Relaxed structures: Ta2Ga3

The outermost plane of Ga on both faces of a (100) film of Ta2Ga3 was replaced by Al, Zn or In. The film has 15 atoms in its cell. They relaxed, at the in-plane lattice that an earlier step gave it.

A (100) film of Ta2Ga3, about 10 Å thick ({310} on the underlying cubic axes), relaxed in PBE (GPAW):
15
Lattice="6.4167 0 0 0 4.0237 0 0 0 21.7004" pbc="T T F"
Ga 2.752 0 6.479
Ta 4.582 2.012 7.039
Ga 0.082 0 7.475
Ta 1.986 2.012 8.433
Ga 3.9 0 8.888
Ta 5.619 2.012 9.597
Ga 1.159 0 10.124
Ga 3.208 2.012 10.85
Ga 5.257 0 11.577
Ta 0.797 2.012 12.104
Ga 2.516 0 12.813
Ta 4.431 2.012 13.268
Ga 6.334 0 14.225
Ta 1.835 2.012 14.661
Ga 3.665 0 15.222

A (100) film of Ta2Ga3, about 10 Å thick ({310} on the underlying cubic axes), with Al for the outermost Ga, relaxed in PBE (GPAW):
15
Lattice="6.4167 0 0 0 4.0237 0 0 0 21.7428" pbc="T T F"
Al 2.725 0 6.517
Ta 4.599 2.012 7.057
Ga 0.09 0 7.501
Ta 1.99 2.012 8.453
Ga 3.902 0 8.896
Ta 5.618 2.012 9.619
Ga 1.158 0 10.147
Ga 3.208 2.012 10.871
Ga 5.259 0 11.596
Ta 0.798 2.012 12.123
Ga 2.514 0 12.847
Ta 4.427 2.012 13.289
Ga 6.327 0 14.242
Ta 1.818 2.012 14.686
Al 3.692 0 15.226

A (100) film of Ta2Ga3, about 10 Å thick ({310} on the underlying cubic axes), with Zn for the outermost Ga, relaxed in PBE (GPAW):
15
Lattice="6.4167 0 0 0 4.0237 0 0 0 21.7428" pbc="T T F"
Zn 2.762 0 6.513
Ta 4.66 2.012 7.082
Ga 0.127 0 7.471
Ta 2.004 2.012 8.425
Ga 3.905 0 8.895
Ta 5.613 2.012 9.621
Ga 1.176 0 10.133
Ga 3.208 2.012 10.871
Ga 5.24 0 11.609
Ta 0.803 2.012 12.121
Ga 2.512 0 12.848
Ta 4.413 2.012 13.318
Ga 6.289 0 14.271
Ta 1.757 2.012 14.661
Zn 3.655 0 15.229

A (100) film of Ta2Ga3, about 10 Å thick ({310} on the underlying cubic axes), with In for the outermost Ga, relaxed in PBE (GPAW):
15
Lattice="6.4167 0 0 0 4.0237 0 0 0 21.7428" pbc="T T F"
In 2.672 0 6.149
Ta 4.648 2.012 7.053
Ga 0.071 0 7.521
Ta 1.981 2.012 8.482
Ga 3.87 0 8.826
Ta 5.601 2.012 9.609
Ga 1.165 0 10.155
Ga 3.208 2.012 10.871
Ga 5.251 0 11.588
Ta 0.816 2.012 12.133
Ga 2.547 0 12.917
Ta 4.436 2.012 13.261
Ga 6.345 0 14.222
Ta 1.769 2.012 14.69
In 3.745 0 15.594
